Relaxed structures: Pd2Ni3GeSi3

Films of Pd2Ni3GeSi3 with (010) faces were cut to different thicknesses. Each has the bulk's composition, and bare surfaces. Indices refer to the conventional cell of the ordered crystal (Amm2). The in-plane lattice was held at the bulk's, and all atoms relaxed.

Pd2Ni3GeSi3 (Amm2), relaxed in PBEsol:
{"group": "Amm2", "cell": {"a": 3.583, "b": 10.747, "c": 5.978}, "sites": [["Ge", "2b", 0.5, 0, 0.4106], ["Ni", "2a", 0, 0, 0.7318], ["Ni", "4d", 0, 0.1197, 0.1241], ["Pd", "4e", 0.5, 0.2076, 0.8058], ["Si", "2b", 0.5, 0, 0.9813], ["Si", "4d", 0, 0.1764, 0.5082]]}

The (010) surface of Pd2Ni3GeSi3 (Amm2), 5.4 Å film, relaxed in PBEsol:
9
Lattice="5.9784 0 0 0 3.5823 0 0 0 17.4643" pbc="T T F"
Si 5.952 0 6.727
Pd 4.346 1.791 6.741
Ni 2.128 0 7.493
Ni 4.522 0 8.732
Ge 0.49 1.791 8.732
Si 3.016 1.791 8.732
Ni 2.128 0 9.971
Si 5.952 0 10.737
Pd 4.346 1.791 10.723

The (010) surface of Pd2Ni3GeSi3 (Amm2), 10.7 Å film, relaxed in PBEsol:
18
Lattice="5.9784 0 0 0 3.5823 0 0 0 22.8378" pbc="T T F"
Si 5.469 0 6.312
Pd 3.841 1.791 6.851
Ge 0.195 1.791 7.944
Ni 1.627 0 8.106
Ni 4.815 0 8.784
Si 2.996 1.791 9.02
Ni 2.749 0 10.316
Si 0.509 0 10.377
Pd 4.702 1.791 10.861
Pd 1.713 1.791 11.977
Si 3.498 0 12.461
Ni 5.738 0 12.521
Si 0.006 1.791 13.818
Ni 1.826 0 14.054
Ni 4.616 0 14.732
Ge 3.184 1.791 14.893
Pd 0.852 1.791 15.987
Si 2.48 0 16.526

The (010) surface of Pd2Ni3GeSi3 (Amm2), 16.1 Å film, relaxed in PBEsol:
27
Lattice="5.9784 0 0 0 3.5823 0 0 0 28.2113" pbc="T T F"
Si 5.837 0 6.555
Pd 4.256 1.791 6.758
Ni 1.993 0 7.63
Ge 0.409 1.791 8.384
Ni 4.547 0 8.793
Si 2.972 1.791 8.789
Ni 2.301 0 10.124
Si 0.043 0 10.561
Pd 4.229 1.791 10.942
Pd 1.212 1.791 11.884
Si 3.031 0 12.238
Ni 5.319 0 12.8
Ni 1.665 0 14.106
Si 0.166 1.791 14.106
Ge 3.588 1.791 14.106
Ni 5.319 0 15.411
Si 3.031 0 15.973
Pd 1.212 1.791 16.327
Pd 4.229 1.791 17.269
Si 0.043 0 17.651
Ni 2.301 0 18.087
Ni 4.547 0 19.418
Si 2.972 1.791 19.422
Ge 0.409 1.791 19.828
Ni 1.993 0 20.581
Pd 4.256 1.791 21.453
Si 5.837 0 21.656

The (010) surface of Pd2Ni3GeSi3 (Amm2), 21.5 Å film, relaxed in PBEsol:
36
Lattice="5.9784 0 0 0 3.5823 0 0 0 33.5848" pbc="T T F"
Si 5.834 0 6.559
Pd 4.254 1.791 6.762
Ni 1.984 0 7.635
Ge 0.399 1.791 8.387
Ni 4.533 0 8.794
Si 2.963 1.791 8.792
Ni 2.294 0 10.13
Si 0.037 0 10.553
Pd 4.223 1.791 10.944
Pd 1.208 1.791 11.883
Si 3.026 0 12.245
Ni 5.308 0 12.785
Ni 1.642 0 14.102
Si 0.143 1.791 14.088
Ge 3.554 1.791 14.13
Ni 5.267 0 15.376
Si 2.963 0 16.013
Pd 1.186 1.791 16.336
Pd 4.175 1.791 17.249
Si 5.952 0 17.571
Ni 2.278 0 18.209
Ni 4.631 0 19.483
Ge 0.564 1.791 19.455
Si 3.132 1.791 19.496
Ni 2.319 0 20.799
Si 0.036 0 21.339
Pd 4.197 1.791 21.702
Pd 1.234 1.791 22.641
Si 3.026 0 23.032
Ni 5.283 0 23.455
Ni 1.544 0 24.791
Si 5.953 1.791 24.793
Ge 3.388 1.791 25.197
Ni 4.974 0 25.95
Pd 1.265 1.791 26.823
Si 2.844 0 27.025
